Computed properties of WZrS4 (C2)

WZrS4 was derived from WSnS4 (I-4; itself made from SnS2 by substitution) by replacing Sn by Zr, then rearranging the Zr and W atoms into a pattern of space group C2.

How was it computed?
Structure relaxed by PBE in the program VASP. Relaxed separately: the machine-learned potential MACE-MPA-0.

Computing times, on virtual CPUs of a shared server
Method | k-points | One run
PBE (VASP) | 3×3×3 | 4.1 min on 6 CPUs
MS2 (VASP) | 3×3×3 | 4.3 min on 12 CPUs
HSEsol (VASP) | 2×2×2 | 6.9 min on 16 CPUs
MACE-MPA-0 | n/a | under 1 s on 1 CPU
One run is the wall time to compute the 24-atom cell from scratch, at fixed geometry with those k-points, plus any analysis of its bands, orbitals and charges, which differs between methods.

An atom moved by 1.1 Å as the cell relaxed, so its bonds may not be those that it was built with. The formation energy's elemental references include the S8 molecule.

What does the calculation predict?
Property | PBE | MACE-MPA-0
Formation energy (eV/atom) | −0.656 | −0.678
Volume per atom (Å³) | 29.78 | 27.59

It has no band gap in PBE. The tight-binding model GFN1-xTB has no result, as it relaxes the crystal to another structure.

What is known of its stability?
At 0 K, MACE-MPA-0 finds a vibration that is very soft or unstable.

Where are the atoms?
data_WZrS4
_symmetry_space_group_name_H-M 'C2'
_symmetry_Int_Tables_number 5
_cell_length_a 11.942
_cell_length_b 11.767
_cell_length_c 11.74
_cell_angle_alpha 90
_cell_angle_beta 119.95
_cell_angle_gamma 90
loop_
_atom_site_label
_atom_site_fract_x
_atom_site_fract_y
_atom_site_fract_z
S1 0.2381 0.209 0.0121
S2 0.2246 0.4666 0.5089
S3 0.1313 0.4531 0.7411
S4 0.0708 0.6901 0.269
S5 0.39 0.4618 0.232
S6 0.116 0.2204 0.2513
S7 0 0.1831 0.5
S8 0 0.4631 0
S9 0 0.7261 0.5
S10 0 0.8591 0
Zr1 0.0758 0.0787 0.3745
Zr2 0.0648 0.3446 0.875
W1 0.0339 0.5641 0.4113
W2 0.4224 0.3098 0.1299

Zr has 4 S at 2.41 to 2.47 Å.